Trigonal CrPtS2 from first principles

CrPtS2 was modelled from CrSnS2 (R-3m) by replacing Sn by Pt.

The geometry is from PBEsol (our DFT code, 420 eV cutoff) under symmetry constraints. Single-point runs followed with MVS (VASP). Values from the hybrid HSE06 (our DFT code) and r2SCAN (our DFT code) follow a separate relaxation.

Computing times, on virtual CPUs of a shared Intel Xeon server
Method | k-points | One run
PBEsol (our DFT code) | 12×12×12 | 2.4 min on 1 CPU
MVS (VASP) | 12×12×12 | not given
r2SCAN (our DFT code) | 12×12×12 | 1.6 min on 1 CPU
HSE06 (our DFT code) | 10×10×10 | 58 s on 12 CPUs
HSE12s (our DFT code) | 10×10×10 | 69 s on 12 CPUs
PBEsol+DMFT (w2dynamics) | 14×14×14 | not given
One run is the wall time to compute the 4-atom cell from scratch, at fixed geometry with those k-points, plus any analysis of its bands, orbitals and charges, which differs between methods. DMFT's k-points and times are for primitive cells, which can have fewer atoms, and one run covers its bands and all the iterations of its loop.

A machine-learned potential finds that this structure, once disturbed, distorts and gains at least 64 meV per atom. The formation energy's elemental references include the S8 molecule. The Fermi velocity is from interpolated bands, which at times puts it 10 to 20% too low. HSE06 tends to make a metal's bands too wide and its moments too large, so a GGA is often nearer to measurement. MVS is the meta-GGA “made very simple”, a forerunner of SCAN. The density of states is a broadened average over interpolated bands, and can be 20% or more from the value at the Fermi level itself. Bulk CrPtS2 was computed with parallel spins. At its relaxed geometry under PBEsol, one antiparallel start ends within 15 meV per magnetic atom, so the true order is left open.

The crystal is trigonal (R-3m). Its primitive cell in POSCAR format:
CrPtS2
1.0
1.4975 2.5937 0
-1.4975 2.5937 0
0 -1.7291 7.4212
S Cr Pt
2 1 1
Direct
0.3988 0.3988 0.1964
0.6012 0.6012 0.8036
0 0 0
0.5 0.5 0.5

Formation energy (eV/atom): PBEsol gives −0.497
Spin moment per atom (μB): PBEsol gives 0.15, HSE06 gives 0.72, MVS gives 0.48, r2SCAN gives 0.70
Volume per atom (Å³): PBEsol gives 14.41
Bulk modulus (GPa): PBEsol gives 148
Density of states at E_F (states/eV per atom): PBEsol gives 0.74, HSE06 gives 0.22, MVS gives 0.75, r2SCAN gives 0.42
Shear modulus (GPa): PBEsol gives 73
Debye temperature from elasticity (K): PBEsol gives 390
Highest phonon at Γ (cm⁻¹): PBEsol gives 479
Mean Fermi velocity (10⁵ m/s): PBEsol gives 3.1, MVS gives 3.4, r2SCAN gives 4.4

It has no band gap in PBEsol. It has none in HSE06 or HSE12s either. The machine-learned potential MACE-MPA-0 has no result, as it relaxes the crystal to another structure. Dynamical mean-field theory (PBEsol+DMFT in w2dynamics; U = 4.5 eV and J = 0.7 eV on Cr d; a static U of 3 eV on S p) describes the paramagnet at 600 K. Such results depend on U and J, and some true Mott insulators stay metals. The paramagnet is a metal whose quasiparticles are damped, so its mass enhancement is rough. It has a mass enhancement of 1.8 and unscreened d moments of up to 1.0 μB.

At 0 K, PBEsol finds no imaginary vibration at the zone centre.